Relaxed structures: Al3Ni2

In Al3Ni2, every Al atom was replaced by Ti or Ga. Each began in the structure of Al3Ni2, and the atoms and the lattice relaxed within its symmetry.

Al3Ni2 (P-3m1), relaxed in LDA (CP2K):
{"group": "P-3m1", "cell": {"a": 3.95, "c": 4.796}, "sites": [["Al", "1a", 0, 0, 0], ["Al", "2d", "1/3", "2/3", 0.6467], ["Ni", "2d", "1/3", "2/3", 0.1452]]}

Ti3Ni2 (P-3m1), spin-polarized, relaxed in PBE (VASP):
{"group": "P-3m1", "cell": {"a": 4.13, "c": 5.227}, "sites": [["Ni", "2d", "1/3", "2/3", 0.1394], ["Ti", "1a", 0, 0, 0], ["Ti", "2d", "1/3", "2/3", 0.6442]]}

Ti3Ni2 (P-3m1), spin-polarized, relaxed in r2SCAN (our DFT code) (doubtful):
{"group": "P-3m1", "cell": {"a": 4.09, "c": 5.263}, "sites": [["Ni", "2d", "1/3", "2/3", 0.1337], ["Ti", "1a", 0, 0, 0], ["Ti", "2d", "1/3", "2/3", 0.6421]]}

Ga3Ni2 (P-3m1), relaxed in LDA (CP2K):
{"group": "P-3m1", "cell": {"a": 3.974, "c": 4.806}, "sites": [["Ga", "1a", 0, 0, 0], ["Ga", "2d", "1/3", "2/3", 0.6394], ["Ni", "2d", "1/3", "2/3", 0.1413]]}

Ti3Ni2 (P-3m1), held on the lattice of Al3Ni2, spin-polarized, relaxed in PBEsol (our DFT code):
{"group": "P-3m1", "cell": {"a": 4.003, "c": 4.86}, "sites": [["Ni", "2d", "1/3", "2/3", 0.1429], ["Ti", "1a", 0, 0, 0], ["Ti", "2d", "1/3", "2/3", 0.6408]]}

Ti3Ni2 (P-3m1), held on the lattice of Al3Ni2, spin-polarized, relaxed in PBE (VASP):
{"group": "P-3m1", "cell": {"a": 4.042, "c": 4.906}, "sites": [["Ni", "2d", "1/3", "2/3", 0.1421], ["Ti", "1a", 0, 0, 0], ["Ti", "2d", "1/3", "2/3", 0.6398]]}

Ti3Ni2 (P-3m1), held on the lattice of Al3Ni2, spin-polarized, relaxed in r2SCAN (our DFT code) (doubtful):
{"group": "P-3m1", "cell": {"a": 4.006, "c": 4.863}, "sites": [["Ni", "2d", "1/3", "2/3", 0.1352], ["Ti", "1a", 0, 0, 0], ["Ti", "2d", "1/3", "2/3", 0.6361]]}
